Computed properties of Bi2Te3O10 (C2/c)

This crystal was modelled from Bi2Se3O10 (C2/c) by replacing Se by Te.

r2SCAN: meta-GGA DFT (VASP), gave the structure
HSE06: hybrid DFT (VASP), at the r2SCAN geometry
PBEsol: plane-wave DFT (VASP), relaxed for itself
MACE-MPA-0: machine-learned potential, relaxed for itself

Computing times, on virtual CPUs of a shared Intel Xeon server
Method | k-points | One run
r2SCAN (VASP) | 3×3×3 | not given
r2SCAN (GPAW) | 3×3×3 | 79 min on 16 CPUs
PBEsol (VASP) | 3×3×3 | not given
SCAN (VASP) | 3×3×3 | not given
rMS-RPBEl (VASP) | 3×3×3 | not given
HSE06 (VASP) | 2×2×2 | not given
MACE-MPA-0 | n/a | under 1 s on 1 CPU
One run is the wall time to compute the 30-atom cell from scratch, at fixed geometry with those k-points, plus any analysis of its bands, orbitals and charges, which differs between methods. Semilocal runs correct the energies, forces and stresses of HSE06 (VASP) for a coarse k-mesh, and a single run's time leaves them out.

Spin-orbit coupling is left out of the properties listed below, though the crystal holds Bi and Te. The HSE06 k-mesh is coarse, which can put its gap about 0.05 eV off.

The crystal is monoclinic, C2/c (No. 15), with a = 16.267 Å, b = 7.827 Å, c = 8.208 Å, β = 110.8°. Its sites are O 8f (0.4828, 0.280, 0.055), 8f (0.1008, 0.035, 0.319), 8f (0.1364, 0.381, 0.256), 8f (0.3057, 0.223, 0.380), 8f (0.2013, 0.384, 0.003); Te 4e (0, 0.091, 3/4), 8f (0.3808, 0.066, 0.533); Bi 8f (0.1868, 0.156, 0.155). Bi has 6 O at 2.21 to 2.73 Å.

At 0 K, MACE-MPA-0 finds no imaginary vibration in a supercell of 60 atoms.

Band gap (eV): r2SCAN gives 3.08, HSE06 gives 3.99, PBEsol gives 2.32
Formation energy (eV/atom): r2SCAN gives −1.171, PBEsol gives −1.122, MACE-MPA-0 gives −1.249
Volume per atom (Å³): r2SCAN gives 16.28, PBEsol gives 15.85, MACE-MPA-0 gives 17.62
Bulk modulus (GPa): MACE-MPA-0 gives 24
Harmonic-mean electron mass (m_e): r2SCAN gives 2.469, PBEsol gives 2.888

In r2SCAN the gap is indirect; the valence edge is mainly O p.